Computed properties of Rh4P4Se3S (R3)

This crystal was derived from RhPSe (P213) by replacing 25% of the Se by S in an ordered pattern.

How was it computed?
VASP relaxed the cell in HSE06, with PBE PAW potentials (P, S, Se, Rh_pv), a 450 eV cutoff, Gaussian smearing of 0.02 eV, 25% exact exchange screened at 0.2 1/Å, and energies, forces and stresses corrected to twice the k-points along each axis by r2SCAN's change. That geometry also served for mBJ (VASP). A copy was also relaxed with r2SCAN (VASP).

Computing times, on virtual CPUs of a shared Intel Xeon server
Method | k-points | One run
HSE06 (VASP) | 2×2×2 | not given
r2SCAN (VASP) | 5×5×5 | not given
mBJ (VASP) | 5×5×5 | not given
HSE03 (VASP) | 3×3×3 | not given
PBEsol+DMFT (w2dynamics) | 6×6×6 | 12 min on 8 CPUs
One run is the wall time to compute the 12-atom cell from scratch, at fixed geometry with those k-points, plus any analysis of its bands, orbitals and charges, which differs between methods. Semilocal runs correct the energies, forces and stresses of HSE06 (VASP) for a coarse k-mesh, and a single run's time leaves them out. DMFT's k-points and times are for primitive cells, which can have fewer atoms, and one run covers its bands and all the iterations of its loop.

The formation energy's elemental references include orthorhombic P and the S8 molecule. Optical values are for the mean permittivity over polarisations, from direct transitions, broadened by 0.1 eV or more, and lack excitons, local fields and phonons. They have a k-mesh of their own (8×8×8), which can leave them a few per cent off. For HSE06 they come from its own bands, often on a coarser mesh. The onset of absorption is not the band gap. In tests on known crystals, it was typically 23% too low in PBEsol and 8% too low in r2SCAN, but 9% too high with the hybrid HSE06. The HSE06 k-mesh is coarse, which can put its gap about 0.1 eV off.

Where are the atoms?
The crystal is trigonal (R3). Its primitive cell in POSCAR format:
Rh4P4Se3S
1.0
5.7438 0.0129 0.0129
0.0129 5.7438 0.0129
0.0129 0.0129 5.7438
P S Se Rh
4 1 3 4
Direct
0.6074 0.6074 0.6074
0.8869 0.3853 0.1151
0.1151 0.8869 0.3853
0.3853 0.1151 0.8869
0.3899 0.3899 0.3899
0.1143 0.6144 0.8852
0.8852 0.1143 0.6144
0.6144 0.8852 0.1143
0.012 0.012 0.012
0.4866 0.9928 0.5101
0.5101 0.4866 0.9928
0.9928 0.5101 0.4866

What is known of its stability?
Its HSE06 energy of mixing from RhPSe and RhPS in the P213 structure is +11 meV/atom.

What does the calculation predict?
Method | Band gap (eV) | Formation energy (eV/atom) | Volume per atom (Å³) | Onset of strong absorption (10 per μm), in eV
HSE06 | 1.98 | −0.888 | 15.79 | 2.49
r2SCAN | 1.41 | −0.756 | 16.15 | 1.91
mBJ | 1.58 | n/a | n/a | 2.06

In HSE06 the gap is indirect. Dynamical mean-field theory (PBEsol+DMFT in w2dynamics; U = 4.5 eV and J = 0.67 eV on Rh d; a static U of 2 eV on P p and 3 eV on S p and 3 eV on Se p) describes the paramagnet at 600 K. Such results depend on U and J, and a gap is typically 0.6 eV off. The paramagnet is an insulator, whose states are 26% Rh d just below the gap and 46% just above. It has a gap of about 1.6 eV and no large unscreened d moment.